Relaxed structures: In4GeS3

Hydrostatic pressure was applied to In4GeS3. The atoms and the lattice relaxed at each pressure.

In4GeS3 (I4/mmm), relaxed in PBEsol (VASP):
{"group": "I4/mmm", "cell": {"a": 5.583, "c": 11.103}, "sites": [["Ge", "2a", 0, 0, 0], ["In", "4c", 0, 0.5, 0], ["In", "4e", 0, 0, 0.249], ["S", "2b", 0, 0, 0.5], ["S", "4d", 0, 0.5, 0.25]]}

In4GeS3 (I4/mmm), at 0.5 GPa, relaxed in r2SCAN (VASP):
{"group": "I4/mmm", "cell": {"a": 5.609, "c": 11.176}, "sites": [["Ge", "2a", 0, 0, 0], ["In", "4c", 0, 0.5, 0], ["In", "4e", 0, 0, 0.2476], ["S", "2b", 0, 0, 0.5], ["S", "4d", 0, 0.5, 0.25]]}

In4GeS3 (I4/mmm), at 0.5 GPa, relaxed in PBEsol (VASP):
{"group": "I4/mmm", "cell": {"a": 5.569, "c": 11.078}, "sites": [["Ge", "2a", 0, 0, 0], ["In", "4c", 0, 0.5, 0], ["In", "4e", 0, 0, 0.2489], ["S", "2b", 0, 0, 0.5], ["S", "4d", 0, 0.5, 0.25]]}

In4GeS3 (I4/mmm), at 1 GPa, relaxed in r2SCAN (VASP):
{"group": "I4/mmm", "cell": {"a": 5.596, "c": 11.15}, "sites": [["Ge", "2a", 0, 0, 0], ["In", "4c", 0, 0.5, 0], ["In", "4e", 0, 0, 0.2476], ["S", "2b", 0, 0, 0.5], ["S", "4d", 0, 0.5, 0.25]]}

In4GeS3 (I4/mmm), at 1 GPa, relaxed in PBEsol (VASP):
{"group": "I4/mmm", "cell": {"a": 5.556, "c": 11.053}, "sites": [["Ge", "2a", 0, 0, 0], ["In", "4c", 0, 0.5, 0], ["In", "4e", 0, 0, 0.2489], ["S", "2b", 0, 0, 0.5], ["S", "4d", 0, 0.5, 0.25]]}

In4GeS3 (I4/mmm), at 2 GPa, relaxed in r2SCAN (VASP):
{"group": "I4/mmm", "cell": {"a": 5.57, "c": 11.1}, "sites": [["Ge", "2a", 0, 0, 0], ["In", "4c", 0, 0.5, 0], ["In", "4e", 0, 0, 0.2477], ["S", "2b", 0, 0, 0.5], ["S", "4d", 0, 0.5, 0.25]]}

In4GeS3 (I4/mmm), at 2 GPa, relaxed in PBEsol (VASP):
{"group": "I4/mmm", "cell": {"a": 5.533, "c": 11.001}, "sites": [["Ge", "2a", 0, 0, 0], ["In", "4c", 0, 0.5, 0], ["In", "4e", 0, 0, 0.2491], ["S", "2b", 0, 0, 0.5], ["S", "4d", 0, 0.5, 0.25]]}
